Orthorhombic Au2BiScSe4 from first principles

Au2BiScSe4 was modelled from Cu2BiInSe4 (I-42m) by replacing In by Sc, then rearranging the Sc and Bi atoms into a pattern of space group Amm2, then replacing Cu by Au.

The geometry is from PBEsol (VASP, 500 eV cutoff) under symmetry constraints. Single-point runs followed with the hybrid HSE06 (VASP). Values from the machine-learned potential PET-OMAD-S follow a separate relaxation.

Computing times, on virtual CPUs of a shared Intel Xeon server
Method | k-points | One run
PBEsol (VASP) | 6×4×4 | 2.3 min on 1 CPU
mBEEF (VASP) | 6×4×4 | 11 min on 1 CPU
PBE0 (VASP) | 4×2×2 | 3.5 min on 8 CPUs
HSE06 (VASP) | 4×2×2 | 3.9 min on 8 CPUs
PET-OMAD-S | n/a | under 1 s on 1 CPU
One run is the wall time to compute the 8-atom cell from scratch, at fixed geometry with those k-points, plus any analysis of its bands, orbitals and charges, which differs between methods.

A machine-learned potential finds that this structure, once disturbed, distorts and gains at least 50 meV per atom. Spin-orbit coupling is left out of the properties listed below, though the crystal holds Bi. Optical values are for the mean permittivity over polarisations, from direct transitions, broadened by 0.1 eV or more, and lack excitons, local fields and phonons. They have a k-mesh of their own (10×8×8), which can leave them a few per cent off. For HSE06 they come from the transitions of PBEsol, all moved by the difference between the direct gaps, which can jump by a few tenths of an eV where that gap changes its k-point or its bands. The onset of absorption is not the band gap. In tests on known crystals, it was typically 23% too low in PBEsol and 8% too low in r2SCAN, but 9% too high with the hybrid HSE06.

The crystal is orthorhombic (Amm2). Its primitive cell in extended XYZ format, in Å:
8
Lattice="3.0121 -3.0121 0 -3.3105 -3.3105 -5.2996 3.3105 3.3105 -5.2996" pbc="T T T"
Au 0.051 -2.961 -2.604
Au 2.961 -0.051 -2.604
Se 1.506 -1.506 -7.194
Se 1.506 -1.506 -1.073
Se -1.333 -1.333 -4.03
Se 1.333 1.333 -4.03
Sc 0 0 -5.713
Bi 0 0 -9.85

Property | Method and value
Band gap (eV) | PBEsol gives 0.10, HSE06 gives 0.76
Formation energy (eV/atom) | PBEsol gives −0.413, PET-OMAD-S gives −0.422
Volume per atom (Å³) | PBEsol gives 26.42, PET-OMAD-S gives 26.35
Onset of strong absorption (10 per μm), in eV | PBEsol gives 1.27, HSE06 gives 1.67

r2SCAN in the program VASP has no result, as it relaxes the crystal to another structure.

At 0 K, PET-OMAD-S finds it unstable, with imaginary vibration at the zone centre (down to 40i cm⁻¹).